Magnetic moments of K2CaNiF6 (P4/mmm)

The starting structure is that of K2MgCuF6 (P4/mmm), with Cu replaced by Ni, and Mg replaced by Ca.

Method
VASP relaxed the atoms and the lattice in PBE+U, with PBE PAW potentials (F, K_sv, Ca_pv, Ni_pv), a 520 eV cutoff, Gaussian smearing of 0.05 eV, U = 6.2 eV on Ni d and 4×4×3 k-points along the computed cell's own vectors. r2SCAN was run once at that geometry, with no U, from the same starting spins. The spins are collinear and spin–orbit coupling is left out, so no moment has an orbital part. An atom's moment is the part within a sphere round it, so the atoms' moments needn't add up to the cell's. In a test, such moments on V to Ni lay typically 0.2 to 0.4 μB from measured ordered moments. In a test, a search of spin orders like the one below ended with antiparallel spins for three in four known antiferromagnets, and with parallel ones for seven in eight ferromagnets.

Computing times, on virtual CPUs of a shared server
Method | k-points | Work | Runs | Total CPU time
PBE+U (VASP) | 4×4×3 | 1 cell of 20 atoms, relaxed | 8 | 2.5 h
r2SCAN (VASP) | 4×4×3 | 1 cell of 20 atoms, fixed geometry | 1 | 53 min
A total includes any relaxation, mostly from another method's geometry, and further runs for band edges, spin states, other properties or references, whose cells and meshes can differ.

A machine-learned potential finds that the relaxed structure, once disturbed, distorts and gains about 19 meV per atom or more. The PBE+U formation energy is against the pure elements, each relaxed by the same method but with no U on Ni. It includes the fitted corrections of Wang et al. (2021) that the Materials Project uses: −0.462 eV for each F and −2.541 eV for each Ni. In a test on known compounds, such values lay typically 0.05 eV per atom from measured enthalpies, and over 0.18 in one case of ten. It doesn't show whether the crystal is stable against other compounds.

Results
Property | Method and value
Net spin moment of the 20-atom cell | PBE+U gives 0.00 μB, r2SCAN gives 0.00 μB
Formation energy | PBE+U gives −3.183 eV/atom
Volume | PBE+U gives 15.70 Å³ per atom

In PBE+U the state given has antiparallel spins that cancel, and a gap at the computed k-points. Its spins started with sizes of 3 μB on Ni. The cell was doubled to hold this order. The crystal was first relaxed from a start with parallel spins, and two other patterns of signs were then tried at that geometry. The lower lay 22 meV per atom of Ni below the first state, so it was relaxed in its turn and is the one given. The first had parallel spins, with a net moment of 4.00 μB for this cell. An order that wasn't tried may lie lower. The relaxation kept the symmetry of the atoms and their starting spins. Any distortions of under 0.02 Å were then averaged out.

Structure
The crystal is tetragonal (P4/mmm). Its 20-atom cell in JSON:
{"lattice_angstrom": [[-4.306, -4.306, 0.0], [-4.306, 4.306, 0.0], [0.0, 0.0, -8.4662]], "species": ["F", "F", "F", "F", "F", "F", "F", "F", "F", "F", "F", "F", "K", "K", "K", "K", "Ca", "Ca", "Ni", "Ni"], "fractional": [[0.0, 0.0, 0.7686], [0.0, 0.0, 0.2314], [0.75, 0.25, 0.0], [0.75, 0.25, 0.5], [0.75, 0.75, 0.0], [0.75, 0.75, 0.5], [0.5, 0.5, 0.7686], [0.5, 0.5, 0.2314], [0.25, 0.75, 0.0], [0.25, 0.75, 0.5], [0.25, 0.25, 0.0], [0.25, 0.25, 0.5], [0.5, 0.0, 0.7691], [0.5, 0.0, 0.2309], [0.0, 0.5, 0.7691], [0.0, 0.5, 0.2309], [0.0, 0.0, 0.5], [0.5, 0.5, 0.5], [0.0, 0.0, 0.0], [0.5, 0.5, 0.0]]}

Spin moments in μB, in the same order of atoms:
PBE+U: 0.02 0.02 0.00 0.00 0.00 0.00 −0.02 −0.02 0.00 0.00 0.00 0.00 0.00 0.00 0.00 0.00 0.01 −0.01 1.84 −1.84
r2SCAN: 0.03 0.03 0.00 0.00 0.00 0.00 −0.03 −0.03 0.00 0.00 0.00 0.00 0.00 0.00 0.00 0.00 0.01 −0.01 1.75 −1.75